Orthorhombic ZrAl2 from first principles

This crystal was modelled from ZrSn2 (Fddd) by replacing Sn by Al.

VASP relaxed the cell in PBE, with PBE PAW potentials (Al, Zr_sv), a 450 eV cutoff, Gaussian smearing of 0.1 eV. That geometry also served for rSCAN (VASP). A copy was also relaxed with the machine-learned potential PET-OMAD-S.

Computing times, on virtual CPUs of a shared server
Method | k-points | One run
PBE (VASP) | 9×9×9 | 2.1 min on 1 CPU
rSCAN (VASP) | 9×9×9 | 2.9 min on 4 CPUs
PET-OMAD-S | n/a | under 1 s on 1 CPU
One run is the wall time to compute the 6-atom cell from scratch, at fixed geometry with those k-points, plus any analysis of its bands, orbitals and charges, which differs between methods.

A machine-learned potential finds that this structure, once disturbed, distorts and gains at least 118 meV per atom. The density of states is a broadened average over interpolated bands, and can be 20% or more from the value at the Fermi level itself.

The crystal is orthorhombic (Fddd). Its primitive cell in POSCAR format:
ZrAl2
1.0
0 4.1629 4.9062
2.7915 0 4.9062
2.7915 4.1629 0
Zr Al
2 4
Direct
0.5 0.5 0.5
0.75 0.75 0.75
0.0918 0.4082 0.0918
0.8418 0.1582 0.8418
0.4082 0.0918 0.4082
0.1582 0.8418 0.1582

Method | Formation energy (eV/atom) | Volume per atom (Å³) | Density of states at E_F (states/eV per atom) | Highest phonon at Γ (cm⁻¹)
PBE | −0.226 | 19.00 | 0.83 | 338
PET-OMAD-S | −0.283 | 18.45 | n/a | 348
rSCAN | n/a | n/a | 0.75 | n/a

It has no band gap in PBE, and the states at the Fermi level are mainly Zr d.

A sample of this composition has been made, with a cell that fits P63/mmc (Gießelmann et al., 2025).

At 0 K, PBE finds it unstable, with imaginary vibration at the zone centre (down to 73i cm⁻¹).